Relaxed structures: Ti6ZnGa

In Ti6ZnGa, one Ga atom in 4 was replaced by Al or Ge. All runs used one cell of 32 atoms, in which the atoms and the lattice relaxed.

Ti6ZnGa (Pm-3), relaxed in r2SCAN+SOC:
{"group": "Pm-3", "cell": {"a": 5.042}, "sites": [["Ga", "1b", 0.5, 0.5, 0.5], ["Ti", "6g", 0, 0.2488, 0.5], ["Zn", "1a", 0, 0, 0]]}

Ti6ZnGa (Pm-3), relaxed in HSE06:
{"group": "Pm-3", "cell": {"a": 5.05}, "sites": [["Ga", "1b", 0.5, 0.5, 0.5], ["Ti", "6g", 0, 0.2489, 0.5], ["Zn", "1a", 0, 0, 0]]}

Al substituting for Ga in Ti6ZnGa (Pm-3), 1 in 4, relaxed in r2SCAN:
{"group": "Im-3", "cell": {"a": 10.099}, "sites": [["Al", "2a", 0, 0, 0], ["Ga", "6b", 0, 0, 0.5], ["Ti", "24g", 0, 0.2502, 0.3746], ["Ti", "24g", 0, 0.2508, 0.1261], ["Zn", "8c", 0.25, 0.25, 0.25]]}

Al substituting for Ga in Ti6ZnGa (Pm-3), 1 in 4, relaxed in PBEsol:
{"group": "Im-3", "cell": {"a": 10.002}, "sites": [["Al", "2a", 0, 0, 0], ["Ga", "6b", 0, 0, 0.5], ["Ti", "24g", 0, 0.2502, 0.3746], ["Ti", "24g", 0, 0.2511, 0.126], ["Zn", "8c", 0.25, 0.25, 0.25]]}

Al substituting for Ga in Ti6ZnGa (Pm-3), 1 in 4, relaxed in r2SCAN+SOC:
{"group": "Im-3", "cell": {"a": 10.098}, "sites": [["Al", "2a", 0, 0, 0], ["Ga", "6b", 0, 0, 0.5], ["Ti", "24g", 0, 0.2502, 0.3746], ["Ti", "24g", 0, 0.2509, 0.126], ["Zn", "8c", 0.25, 0.25, 0.25]]}

Al substituting for Ga in Ti6ZnGa (Pm-3), 1 in 4, relaxed in HSE06:
{"group": "Im-3", "cell": {"a": 10.111}, "sites": [["Al", "2a", 0, 0, 0], ["Ga", "6b", 0, 0, 0.5], ["Ti", "24g", 0, 0.2501, 0.3746], ["Ti", "24g", 0, 0.2506, 0.126], ["Zn", "8c", 0.25, 0.25, 0.25]]}

Ge substituting for Ga in Ti6ZnGa (Pm-3), 1 in 4, relaxed in r2SCAN:
{"group": "Im-3", "cell": {"a": 10.082}, "sites": [["Ga", "6b", 0, 0, 0.5], ["Ge", "2a", 0, 0, 0], ["Ti", "24g", 0, 0.2493, 0.1259], ["Ti", "24g", 0, 0.2499, 0.3746], ["Zn", "8c", 0.25, 0.25, 0.25]]}

Ge substituting for Ga in Ti6ZnGa (Pm-3), 1 in 4, relaxed in PBEsol:
{"group": "Im-3", "cell": {"a": 9.984}, "sites": [["Ga", "6b", 0, 0, 0.5], ["Ge", "2a", 0, 0, 0], ["Ti", "24g", 0, 0.2493, 0.1258], ["Ti", "24g", 0, 0.25, 0.3746], ["Zn", "8c", 0.25, 0.25, 0.25]]}

Ge substituting for Ga in Ti6ZnGa (Pm-3), 1 in 4, relaxed in r2SCAN+SOC:
{"group": "Im-3", "cell": {"a": 10.081}, "sites": [["Ga", "6b", 0, 0, 0.5], ["Ge", "2a", 0, 0, 0], ["Ti", "24g", 0, 0.2493, 0.1259], ["Ti", "24g", 0, 0.2499, 0.3745], ["Zn", "8c", 0.25, 0.25, 0.25]]}

Ge substituting for Ga in Ti6ZnGa (Pm-3), 1 in 4, relaxed in HSE06:
{"group": "Im-3", "cell": {"a": 10.091}, "sites": [["Ga", "6b", 0, 0, 0.5], ["Ge", "2a", 0, 0, 0], ["Ti", "24g", 0, 0.2485, 0.1262], ["Ti", "24g", 0, 0.2498, 0.375], ["Zn", "8c", 0.25, 0.25, 0.25]]}
